Relaxed structures: LiAgNi2O4

In LiAgNi2O4, every Ni atom was replaced by V, Mn or Fe. Each began in the structure of LiAgNi2O4, and the atoms and the lattice relaxed within its symmetry.

LiAgMn2O4 (P2/m), held on the lattice of LiAgNi2O4, spin-polarized, relaxed in PBE (VASP):
{"group": "P2/m", "cell": {"a": 5.25, "b": 2.936, "c": 5.353, "beta": 104.46}, "sites": [["Ag", "1a", 0, 0, 0], ["Li", "1e", 0.5, 0.5, 0], ["Mn", "1f", 0, 0.5, 0.5], ["Mn", "1g", 0.5, 0, 0.5], ["O", "2m", 0.2337, 0, 0.6944], ["O", "2n", 0.3229, 0.5, 0.285]]}
